Relaxed structures: TmSeO3Cl

Films of TmSeO3Cl with (010) faces were cut to different thicknesses. Each has the bulk's composition, and bare surfaces. The in-plane lattice was held at the bulk's, and all atoms relaxed.

TmSeO3Cl (Pnma), spin-polarized, relaxed in PBEsol (our DFT code):
{"group": "Pnma", "cell": {"a": 7.11, "b": 6.892, "c": 8.702}, "sites": [["Cl", "4c", 0.0555, 0.75, 0.3199], ["O", "4c", 0.2438, 0.75, 0.6743], ["O", "8d", 0.1402, 0.5722, 0.9309], ["Se", "4c", 0.2079, 0.25, 0.364], ["Tm", "4c", 0.1033, 0.25, 0.9583]]}

TmSeO3Cl (Pnma), spin-polarized, relaxed in r2SCAN (VASP):
{"group": "Pnma", "cell": {"a": 7.204, "b": 6.893, "c": 8.721}, "sites": [["Cl", "4c", 0.0614, 0.75, 0.3161], ["O", "4c", 0.2453, 0.75, 0.6756], ["O", "8d", 0.1394, 0.5726, 0.9303], ["Se", "4c", 0.2102, 0.25, 0.3648], ["Tm", "4c", 0.1033, 0.25, 0.9596]]}

The (010) surface of TmSeO3Cl (Pnma), 6.9 Å film, spin-polarized, relaxed in PBEsol (our DFT code):
24
Lattice="8.7017 0 0 0 7.1097 0 0 0 18.897" pbc="T T F"
O 3.53 3.118 6.455
O 0.821 6.673 6.455
Cl 6.985 3.094 7.339
Cl 6.067 6.648 7.339
Se 3.068 1.816 7.444
Se 1.283 5.371 7.444
Tm 8.353 0.853 7.843
O 1.425 2.106 7.761
Tm 4.699 4.408 7.843
O 2.926 5.661 7.761
O 3.79 2.551 8.877
O 0.561 6.106 8.877
O 8.141 1.004 10.02
O 4.912 4.559 10.02
O 5.776 1.449 11.136
Tm 4.003 2.701 11.054
O 7.277 5.004 11.136
Tm 0.348 6.256 11.054
Se 7.419 1.739 11.453
Se 5.634 5.294 11.453
Cl 2.634 0.461 11.558
Cl 1.716 4.016 11.558
O 7.881 0.437 12.442
O 5.172 3.992 12.442

The (010) surface of TmSeO3Cl (Pnma), 6.9 Å film, spin-polarized, relaxed in r2SCAN (VASP):
24
Lattice="8.72 0 0 0 7.2061 0 0 0 18.897" pbc="T T F"
O 3.532 3.167 6.471
O 0.827 6.77 6.471
Cl 6.972 3.106 7.358
Cl 6.108 6.709 7.358
Se 3.089 1.856 7.451
Se 1.271 5.459 7.451
Tm 8.391 0.883 7.842
O 1.448 2.127 7.775
Tm 4.689 4.486 7.842
O 2.912 5.73 7.775
O 3.801 2.593 8.881
O 0.559 6.196 8.881
O 8.161 1.01 10.016
O 4.919 4.613 10.016
O 5.808 1.476 11.122
Tm 4.031 2.72 11.055
O 7.272 5.079 11.122
Tm 0.329 6.323 11.055
Se 7.449 1.747 11.446
Se 5.631 5.35 11.446
Cl 2.612 0.497 11.539
Cl 1.748 4.1 11.539
O 7.892 0.436 12.426
O 5.187 4.039 12.426

The (010) surface of TmSeO3Cl (Pnma), 10.3 Å film, spin-polarized, relaxed in PBEsol (our DFT code):
36
Lattice="8.7017 0 0 0 7.1097 0 0 0 22.3428" pbc="T T F"
O 3.648 2.788 6.466
O 0.703 6.343 6.466
Cl 7.03 2.987 7.391
Cl 6.023 6.542 7.391
Se 3.133 1.602 7.572
Se 1.218 5.157 7.572
O 1.462 1.89 7.693
O 2.889 5.444 7.693
Tm 8.37 0.686 7.776
Tm 4.683 4.241 7.776
O 3.745 2.522 8.945
O 0.606 6.077 8.945
O 8.073 0.948 9.945
O 4.98 4.502 9.945
Cl 2.797 0.331 11.171
O 5.85 1.68 11.171
Se 7.496 2.026 11.171
Tm 3.956 2.754 11.171
Cl 1.554 3.885 11.171
O 7.203 5.235 11.171
Se 5.556 5.581 11.171
Tm 0.394 6.309 11.171
O 8.073 0.948 12.398
O 4.98 4.502 12.398
O 3.745 2.522 13.397
O 0.606 6.077 13.397
Tm 8.37 0.686 14.567
O 1.462 1.89 14.65
Tm 4.683 4.241 14.567
O 2.889 5.444 14.65
Se 3.133 1.602 14.77
Se 1.218 5.157 14.77
Cl 7.03 2.987 14.952
Cl 6.023 6.542 14.952
O 3.648 2.788 15.877
O 0.703 6.343 15.877
